Relaxed structures: CrCl3

In a sheet of CrCl3, a fraction x of the Cl atoms was replaced by Br. Every composition used one cell of 8 atoms with 6 of these sites, and the atoms and the in-plane lattice relaxed.

A sheet of Cr2BrCl5, spin-polarized, relaxed in PBEsol (VASP):
8
Lattice="6.0078 -0.0358 0 -3.035 5.185 0 0 0 15.668" pbc="T T F"
Cl 1.07 1.854 6.531
Cl 4.063 3.273 6.488
Cl 0.803 5.155 6.488
Cr 3.004 1.69 7.817
Cr -0.039 3.447 7.817
Cl 4.924 1.798 9.125
Cl -0.905 5.163 9.125
Br 1.944 3.367 9.282

A sheet of CrBr2Cl, spin-polarized, relaxed in PBEsol (VASP):
8
Lattice="6.1884 -0.0392 0 -3.1282 5.3397 0 0 0 15.7532" pbc="T T F"
Br 3.999 -0.016 6.407
Br 1.062 1.871 6.457
Cl 4.183 3.37 6.606
Cr 3.089 1.75 7.877
Cr -0.053 3.564 7.877
Cl 2.233 -0.007 9.147
Br 5.074 1.845 9.346
Br 1.971 3.446 9.296

A sheet of Cr2Br5Cl, spin-polarized, relaxed in PBEsol (VASP):
8
Lattice="6.2751 0 0 -3.1376 5.355 0 0 0 15.7816" pbc="T T F"
Br 4.068 0 6.45
Br 1.091 1.876 6.499
Br 4.229 3.479 6.499
Cr 3.129 1.765 7.906
Cr -0.008 3.59 7.906
Cl 2.299 0 9.189
Br 5.146 1.908 9.338
Br 2.008 3.447 9.338
